Relaxed structures: RhPb2

One point defect at a time was put into RhPb2: Rh vacancy; Pb-on-Rh antisite; O interstitial. The perfect cell has 24 atoms. Its lattice was held, and the atoms relaxed.

RhPb2 (I4/mcm), relaxed in PBE (Quantum ESPRESSO):
{"group": "I4/mcm", "cell": {"a": 6.799, "c": 5.914}, "sites": [["Pb", "8h", 0.1654, 0.3346, 0.5], ["Rh", "4a", 0, 0, 0.25]]}

A neutral Rh vacancy in RhPb2 (I4/mcm), 24-atom cell, relaxed in PBE (Quantum ESPRESSO):
{"group": "I422", "cell": {"a": 9.616, "c": 11.829}, "sites": [["Pb", "16k", 0.0806, 0.252, 0.1271], ["Pb", "16k", 0.0853, 0.2493, 0.6247], ["Rh", "2b", 0, 0, 0.5], ["Rh", "4c", 0, 0.5, 0], ["Rh", "4d", 0, 0.5, 0.25], ["Rh", "4e", 0, 0, 0.2491]]}

A neutral Pb-on-Rh antisite in RhPb2 (I4/mcm), 24-atom cell, relaxed in PBE (Quantum ESPRESSO):
{"group": "I422", "cell": {"a": 9.616, "c": 11.829}, "sites": [["Pb", "2a", 0, 0, 0], ["Pb", "16k", 0.086, 0.2473, 0.625], ["Pb", "16k", 0.0895, 0.266, 0.1315], ["Rh", "2b", 0, 0, 0.5], ["Rh", "4c", 0, 0.5, 0], ["Rh", "4d", 0, 0.5, 0.25], ["Rh", "4e", 0, 0, 0.2499]]}

A neutral O interstitial in RhPb2 (I4/mcm), 24-atom cell, relaxed in PBE (Quantum ESPRESSO):
{"group": "I-4m2", "cell": {"a": 9.616, "c": 11.829}, "sites": [["O", "2a", 0, 0, 0], ["Pb", "8i", 0, 0.1627, 0.3695], ["Pb", "8i", 0, 0.1889, 0.8788], ["Pb", "8i", 0, 0.3307, 0.6215], ["Pb", "8i", 0, 0.3372, 0.1266], ["Rh", "8g", 0.2406, 0.2406, 0.5], ["Rh", "8h", 0.2476, 0.2524, 0.25]]}
